Relaxed structures: U2Co2In

Films of U2Co2In with (100) faces were cut to different thicknesses. Each has the bulk's composition, and bare surfaces. Indices refer to the conventional cell of the ordered crystal (P4/mbm). The in-plane lattice was held at the bulk's, and all atoms relaxed.

U2Co2In (P4/mbm), relaxed in PBEsol:
{"group": "P4/mbm", "cell": {"a": 7.325, "c": 3.231}, "sites": [["Co", "4g", 0.1326, 0.6326, 0], ["In", "2a", 0, 0, 0], ["U", "4h", 0.1658, 0.3342, 0.5]]}

The (100) surface of U2Co2In (P4/mbm), 3.7 Å film, relaxed in PBEsol:
5
Lattice="7.3241 0 0 0 3.2318 0 0 0 15.4246" pbc="T T F"
U 2.753 1.616 6.752
Co 4.897 0 6.88
In 0 0 7.712
Co 2.427 0 8.545
U 4.571 1.616 8.673

The (100) surface of U2Co2In (P4/mbm), 3.7 Å film, relaxed in r2SCAN:
5
Lattice="7.3853 0 0 0 3.2512 0 0 0 15.4246" pbc="T T F"
U 2.798 1.626 6.711
Co 4.956 0 6.944
In 0 0 7.712
Co 2.43 0 8.48
U 4.587 1.626 8.714

The (100) surface of U2Co2In (P4/mbm), 7.3 Å film, spin-polarized, relaxed in PBEsol:
10
Lattice="7.3241 0 0 0 3.2318 0 0 0 19.0837" pbc="T T F"
U 2.597 1.616 6.64
Co 4.528 0 7.157
In 7.234 0 7.412
Co 2.666 0 8.857
U 4.947 1.616 9.033
U 1.285 1.616 10.05
Co 6.328 0 10.227
In 3.572 0 11.672
Co 0.866 0 11.927
U 6.259 1.616 12.444

The (100) surface of U2Co2In (P4/mbm), 11.0 Å film, spin-polarized, relaxed in PBEsol:
15
Lattice="7.3241 0 0 0 3.2318 0 0 0 22.7427" pbc="T T F"
U 2.597 1.616 6.695
In 7.221 0 7.099
Co 4.59 0 7.232
Co 2.635 0 8.836
U 5.095 1.616 8.98
U 1.156 1.616 10.015
Co 6.392 0 10.43
In 3.662 0 11.371
Co 0.932 0 12.312
U 6.168 1.616 12.728
U 2.229 1.616 13.762
Co 4.689 0 13.907
Co 2.734 0 15.511
In 0.103 0 15.644
U 4.727 1.616 16.048

The (100) surface of U2Co2In (P4/mbm), 14.6 Å film, spin-polarized, relaxed in PBEsol:
20
Lattice="7.3241 0 0 0 3.2318 0 0 0 26.4018" pbc="T T F"
U 2.586 1.616 6.682
In 7.221 0 7.092
Co 4.592 0 7.227
Co 2.612 0 8.809
U 5.093 1.616 8.963
U 1.153 1.616 10.033
Co 6.357 0 10.461
In 3.64 0 11.321
Co 0.932 0 12.363
U 6.095 1.616 12.639
U 2.433 1.616 13.763
Co 4.594 0 14.039
In 7.302 0 15.08
Co 2.695 0 15.941
U 4.815 1.616 16.369
U 1.431 1.616 17.439
Co 6.274 0 17.593
Co 0.93 0 19.174
In 3.559 0 19.31
U 6.248 1.616 19.72
